Relaxed structures: LaMnAs

The outermost plane of La on both faces of a (100) film of LaMnAs was replaced by Y, Pr or Nd. The film has 12 atoms in its cell. They relaxed, at the in-plane lattice that an earlier step gave it.

A (100) film of LaMnAs, about 8 Å thick (on the ordered crystal's own axes), spin-polarized, relaxed in PBEsol:
12
Lattice="3.9976 0 0 0 7.474 0 0 0 18.983" pbc="T T F"
La 0 1.856 6.373
As 0 6.334 6.477
Mn 1.999 7.412 7.193
La 1.999 4.883 8.203
Mn 0 0.1 8.698
As 1.999 1.745 8.689
As 0 5.729 10.294
Mn 1.999 7.374 10.285
La 0 2.591 10.78
Mn 0 0.062 11.789
As 1.999 1.14 12.506
La 1.999 5.618 12.61

A (100) film of LaMnAs, about 8 Å thick (on the ordered crystal's own axes), with Y for the outermost La, spin-polarized, relaxed in PBEsol:
12
Lattice="3.9976 0 0 0 7.474 0 0 0 19.2366" pbc="T T F"
As 0 6.472 6.608
Y 0 1.873 6.706
Mn 1.999 0.009 7.36
La 1.999 4.888 8.247
Mn 0 0.102 8.874
As 1.999 1.804 8.864
As 0 5.67 10.373
Mn 1.999 7.372 10.363
La 0 2.586 10.99
Mn 0 7.465 11.876
Y 1.999 5.601 12.531
As 1.999 1.002 12.629

A (100) film of LaMnAs, about 8 Å thick (on the ordered crystal's own axes), with Pr for the outermost La, spin-polarized, relaxed in PBEsol:
12
Lattice="3.9976 0 0 0 7.474 0 0 0 19.2366" pbc="T T F"
Pr 0 1.862 6.621
As 0 6.42 6.587
Mn 1.999 7.45 7.419
La 1.999 4.889 8.253
Mn 0 0.102 8.846
As 1.999 1.813 8.857
As 0 5.661 10.38
Mn 1.999 7.372 10.39
La 0 2.585 10.984
Mn 0 0.024 11.817
As 1.999 1.054 12.649
Pr 1.999 5.612 12.616
